Crystal record: CdAl2CGe (P3m1)

CdAl2CGe was derived from MgAl2CGe (P3m1; itself made from MgAl2C2 by substitution) by replacing Mg by Zn, then replacing Zn by Cd.

How was it computed?
The geometry is from PBE (GPAW, 550 eV cutoff) under symmetry constraints.

Computing times, on virtual CPUs of a shared server
Method | k-points | One run
PBE (GPAW) | 14×14×5 | 3.7 min on 2 CPUs
TPSS (VASP) | 14×14×5 | not given
One run is the wall time to compute the 5-atom cell from scratch, at fixed geometry with those k-points, plus any analysis of its bands, orbitals and charges, which differs between methods.

A machine-learned potential finds that this structure, once disturbed, distorts and gains at least 24 meV per atom. The density of states is a broadened average over interpolated bands, and can be 20% or more from the value at the Fermi level itself. The formation energy's elemental references include diamond-cubic C.

Where are the atoms?
The crystal is trigonal (P3m1). Its primitive cell in POSCAR format:
CdAl2CGe
1.0
3.3125 0 0
-1.6562 2.8687 0
0 0 9.8864
C Cd Al Ge
1 1 2 1
Direct
0.3333 0.6667 0.353
0 0 0.0299
0.6667 0.3333 0.3225
0.3333 0.6667 0.5499
0.6667 0.3333 0.7447

What does the calculation predict?
Method | Formation energy (eV/atom) | Volume per atom (Å³) | Density of states at E_F (states/eV per atom)
PBE | 0.205 | 18.79 | 0.30

It has no band gap in PBE. The machine-learned potential PET-MAD-S 1.6 has no result, as it relaxes the parent to another structure.

What is known of its stability?
In PBE it is unstable against its elements.